Relaxed structures: NaSn2As2

A uniaxial stress strained NaSn2As2 along [1-100]. Positive strain is tensile. The atoms and the rest of the lattice relaxed, so that the only stress is the imposed one.

NaSn2As2 (R-3m), unstable to distortion according to a learned potential, relaxed in LDA (VASP):
{"group": "R-3m", "cell": {"a": 3.976, "c": 27.01}, "sites": [["As", "6c", 0, 0, 0.4059], ["Na", "3a", 0, 0, 0], ["Sn", "6c", 0, 0, 0.2101]]}

NaSn2As2 (R-3m), unstable to distortion according to a learned potential, relaxed in PW91 (SIESTA):
{"group": "R-3m", "cell": {"a": 4.103, "c": 28.01}, "sites": [["As", "6c", 0, 0, 0.4059], ["Na", "3a", 0, 0, 0], ["Sn", "6c", 0, 0, 0.2112]]}

NaSn2As2 (R-3m), -1.2% uniaxial strain along [1-100], relaxed in PBEsol (GPAW):
{"group": "C2/m", "cell": {"a": 6.842, "b": 4.019, "c": 9.469, "beta": 104.07}, "sites": [["As", "4i", 0.0912, 0.5, 0.7785], ["Na", "2a", 0, 0, 0], ["Sn", "4i", 0.2057, 0, 0.6293]]}

NaSn2As2 (R-3m), -1.2% uniaxial strain along [1-100], relaxed in PW91 (SIESTA):
{"group": "C2/m", "cell": {"a": 7.022, "b": 4.122, "c": 9.674, "beta": 104.43}, "sites": [["As", "4i", 0.091, 0.5, 0.782], ["Na", "2a", 0, 0, 0], ["Sn", "4i", 0.2047, 0, 0.6333]]}

NaSn2As2 (R-3m), +1.2% uniaxial strain along [1-100], relaxed in PBEsol (GPAW):
{"group": "C2/m", "cell": {"a": 7.009, "b": 3.975, "c": 9.425, "beta": 103.94}, "sites": [["As", "4i", 0.0959, 0.5, 0.7786], ["Na", "2a", 0, 0, 0], ["Sn", "4i", 0.2166, 0, 0.6298]]}

NaSn2As2 (R-3m), +1.2% uniaxial strain along [1-100], relaxed in PW91 (SIESTA):
{"group": "C2/m", "cell": {"a": 7.193, "b": 4.067, "c": 9.604, "beta": 103.21}, "sites": [["As", "4i", 0.1004, 0.5, 0.7822], ["Na", "2a", 0, 0, 0], ["Sn", "4i", 0.2249, 0, 0.634]]}

NaSn2As2 (R-3m), +2.4% uniaxial strain along [1-100], relaxed in PBEsol (GPAW):
{"group": "C2/m", "cell": {"a": 7.092, "b": 3.951, "c": 9.407, "beta": 103.63}, "sites": [["As", "4i", 0.0996, 0.5, 0.7785], ["Na", "2a", 0, 0, 0], ["Sn", "4i", 0.2245, 0, 0.6303]]}

NaSn2As2 (R-3m), +2.4% uniaxial strain along [1-100], relaxed in LDA (VASP):
{"group": "C2/m", "cell": {"a": 7.052, "b": 3.934, "c": 9.246, "beta": 103.99}, "sites": [["As", "4i", 0.0996, 0.5, 0.7822], ["Na", "2a", 0, 0, 0], ["Sn", "4i", 0.2225, 0, 0.6312]]}

NaSn2As2 (R-3m), +2.4% uniaxial strain along [1-100], relaxed in PW91 (SIESTA):
{"group": "C2/m", "cell": {"a": 7.279, "b": 4.047, "c": 9.583, "beta": 102.92}, "sites": [["As", "4i", 0.1031, 0.5, 0.782], ["Na", "2a", 0, 0, 0], ["Sn", "4i", 0.2314, 0, 0.6343]]}

NaSn2As2 (R-3m), +2.4% uniaxial strain along [1-100], other dimensions held, relaxed in PBEsol (GPAW):
{"group": "C2/m", "cell": {"a": 7.092, "b": 3.998, "c": 9.461, "beta": 104.47}, "sites": [["As", "4i", 0.0977, 0.5, 0.7775], ["Na", "2a", 0, 0, 0], ["Sn", "4i", 0.2181, 0, 0.6302]]}

NaSn2As2 (R-3m), +2.4% uniaxial strain along [1-100], other dimensions held, relaxed in PW91 (SIESTA):
{"group": "C2/m", "cell": {"a": 7.277, "b": 4.103, "c": 9.647, "beta": 104.56}, "sites": [["As", "4i", 0.1008, 0.5, 0.7814], ["Na", "2a", 0, 0, 0], ["Sn", "4i", 0.2215, 0, 0.6342]]}
